Crystal record: NbPt2Ni (I-4m2)

This crystal was derived from TaPt2Ni (I-4m2) by replacing Ta by Nb.

We optimised the atoms and lattice with plane-wave r2SCAN, keeping the symmetry. For comparison we relaxed it with the hybrid HSE06.

Computing times, on virtual CPUs of a shared Intel Xeon server
Method | k-points | One run
r2SCAN | 13×13×13 | 2.5 min on 1 CPU
HSE06 | 11×11×11 | 81 s on 8 CPUs
One run is the wall time to compute the 4-atom cell from scratch, at fixed geometry with those k-points, plus any analysis of its bands, orbitals and charges, which differs between methods.

The properties listed below are for a state with no moment on Ni. The plasma energy is the unscreened one, from the bands' slopes on the Fermi surface, which was sampled on a fine grid of its own, and not on the k-mesh. It is not the plasmon's energy, which is shifted by transitions between bands. Among metals that have been measured, Drude fits to optical data mostly come within 10% of such values for simple and noble metals. They are up to about 40% lower for transition metals and their compounds, and lower still for strongly correlated ones. The mean over directions is a root mean square. Spin-orbit coupling can matter with Pt: in tests on metals with 5d elements, it lowered the plasma energy by 5% typically and 17% at most. The resistivity is only the part that phonons cause in a perfect, ordered crystal, by the Boltzmann equation with harmonic phonons and no thermal expansion. In tests, half of 74 compounds measured 1.1 to 2 times r2SCAN's value, or 1.2 to 2.1 times PBEsol's, in part from their defects. A quarter measured more, carbides often several times as much, and a few about a third less than was computed. Spin-orbit coupling is left out, and can matter with Pt: in tests with Ta, W, Re, Ir and Pt, leaving it out put the resistivity 4 to 36% low. The mean over directions is the inverse of the mean conductivity, and is near a polycrystal's value. HSE06 tends to make a metal's bands too wide and its moments too large, so a GGA is often nearer to measurement.

data_NbPt2Ni
_symmetry_space_group_name_H-M 'I-4m2'
_symmetry_Int_Tables_number 119
_cell_length_a 3.836
_cell_length_b 3.836
_cell_length_c 7.919
_cell_angle_alpha 90
_cell_angle_beta 90
_cell_angle_gamma 90
loop_
_atom_site_label
_atom_site_fract_x
_atom_site_fract_y
_atom_site_fract_z
Ni1 0.5 0 0.25
Nb1 0 0 0
Pt1 0 0 0.5
Pt2 0 0.5 0.25

At 0 K, r2SCAN finds no imaginary vibration in a supercell of 500 atoms.

Property | Method and value
Formation energy (eV/atom) | r2SCAN gives −0.583, HSE06 gives −0.638
Volume per atom (Å³) | r2SCAN gives 14.57, HSE06 gives 14.41
Resistivity from phonons at 300 K (mean over directions), in μΩ cm | r2SCAN gives 17.9
Drude plasma energy (mean over directions), in eV | r2SCAN gives 4.43

It has no band gap in r2SCAN, and the states at the Fermi level are mainly Nb d, Ni d and Pt d. It has none in HSE06 either.